Relaxed structures: TiAg

In TiAg, every Ag atom was replaced by Cu, Cd or Au. Each began in the structure of TiAg, and the atoms and the lattice relaxed within its symmetry.

TiCd (P4/nmm), relaxed in r2SCAN (VASP):
{"group": "P4/nmm", "origin": 2, "cell": {"a": 2.887, "c": 9.035}, "sites": [["Cd", "2c", 0.25, 0.25, 0.3664], ["Ti", "2c", 0.25, 0.25, 0.8912]]}

TiCd (P4/nmm), held on the lattice of TiAg, relaxed in r2SCAN (VASP):
{"group": "P4/nmm", "origin": 2, "cell": {"a": 2.902, "c": 8.153}, "sites": [["Cd", "2c", 0.25, 0.25, 0.3702], ["Ti", "2c", 0.25, 0.25, 0.8856]]}

TiCd (P4/nmm), held on the lattice of TiAg, relaxed in PBEsol (VASP):
{"group": "P4/nmm", "origin": 2, "cell": {"a": 2.874, "c": 8.038}, "sites": [["Cd", "2c", 0.25, 0.25, 0.3697], ["Ti", "2c", 0.25, 0.25, 0.8855]]}
